Computed properties of Ga5Al2P4As3 (R3m)

The starting structure is that of GaP (F-43m), with 2/7 of the Ga replaced by Al and 3/7 of the P replaced by As in one ordered arrangement.

r2SCAN: meta-GGA DFT (our DFT code), gave the structure
HSE06: hybrid DFT (our DFT code), at the r2SCAN geometry
PBEsol: plane-wave DFT (our DFT code), relaxed for itself

Computing times, on virtual CPUs of a shared AMD EPYC server
Method | k-points | One run
r2SCAN (our DFT code) | 7×7×7 | 3.3 min on 1 CPU
r2SCAN (VASP) | 7×7×7 | not given
PBEsol (our DFT code) | 7×7×7 | 2.1 min on 1 CPU
MS2 (VASP) | 7×7×7 | not given
rMGGAC (VASP) | 7×7×7 | not given
HSE06 (our DFT code) | 7×7×7 | 67 s on 16 CPUs
DD-r2SCANH+SOC (our DFT code) | 4×4×4 | 4 min on 16 CPUs
One run is the wall time to compute the 14-atom cell from scratch, at fixed geometry with those k-points, plus any analysis of its bands, orbitals and charges, which differs between methods. One run of DD-r2SCANH+SOC (our DFT code) leaves out the run for its permittivity.

The formation energy's elemental references include orthorhombic P.

The crystal is trigonal, R3m (No. 160, hexagonal axes), with a = 3.924 Å, c = 67.287 Å. Its sites are Al 3a (0, 0, 0.9993), 3a (0, 0, 0.5728); P 3a (0, 0, 0.7503), 3a (0, 0, 0.4634), 3a (0, 0, 0.6080), 3a (0, 0, 0.3214); Ga 3a (0, 0, 0.7152), 3a (0, 0, 0.4282), 3a (0, 0, 0.1413), 3a (0, 0, 0.8571), 3a (0, 0, 0.2861); As 3a (0, 0, 0.0357), 3a (0, 0, 0.1777), 3a (0, 0, 0.8935).

At 0 K, PBEsol finds no imaginary vibration at the zone centre.

Method | Band gap (eV) | Formation energy (eV/atom) | Volume per atom (Å³) | Bulk modulus (GPa)
r2SCAN | 1.62 | −0.543 | 21.36 | n/a
HSE06 | 1.96 | n/a | n/a | n/a
PBEsol | 1.13 | −0.400 | 21.25 | 78

In r2SCAN the gap is direct; the valence edge is mainly As p; the conduction edge is mainly Ga s and P s.